Cd2MnNiS4 (P3m1)

This crystal was derived from CdNiS2 (P3m1; itself made from CdS by substitution) by making a 1 + 1 superlattice of Ni and Mn (0001) planes (on the ordered crystal's own axes).

How was it computed?
The geometry is from PBE (GPAW, 600 eV cutoff) under symmetry constraints. Single-point runs followed with r2SCAN (Quantum ESPRESSO). Values from the machine-learned potential SevenNet-0 follow a separate relaxation.

Computing times, on virtual CPUs of a shared server
Method | k-points | One run
PBE (GPAW) | 10×10×3 | 3 min on 8 CPUs
r2SCAN (Quantum ESPRESSO) | 10×10×3 | not given
SevenNet-0 | n/a | under 1 s on 1 CPU
One run is the wall time to compute the 8-atom cell from scratch, at fixed geometry with those k-points, plus any analysis of its bands, orbitals and charges, which differs between methods.

The density of states is a broadened average over interpolated bands, and can be 20% or more from the value at the Fermi level itself. The formation energy's elemental references include antiferromagnetic fcc Mn and the S8 molecule. The spins were started parallel, and another order may lie lower.

Where are the atoms?
The crystal is trigonal (P3m1). Its primitive cell in fractional coordinates:
a, b, c = 3.982, 3.982, 13.058 Å; α, β, γ = 90°, 90°, 120°
S 0 0 0.4405
S 0 0 0.9597
S 0.3333 0.6667 0.1671
S 0.3333 0.6667 0.6832
Mn 0.3333 0.6667 0.5011
Ni 0.3333 0.6667 0.9935
Cd 0 0 0.2435
Cd 0 0 0.7654

What does the calculation predict?
Property | PBE | SevenNet-0 | r2SCAN
Formation energy (eV/atom) | −0.443 | −0.457 | n/a
Spin moment per atom (μB) | 0.79 | n/a | 0.85
Volume per atom (Å³) | 22.41 | 22.14 | n/a
Bulk modulus (GPa) | n/a | 51 | n/a
Density of states within 0.4 eV of E_F (states/eV per atom) | 0.38 | n/a | 0.23

It has no band gap in PBE, and the states at the Fermi level are mainly Ni d and S p.

What is known of its stability?
At 0 K, SevenNet-0 finds no imaginary vibration in a supercell of 32 atoms.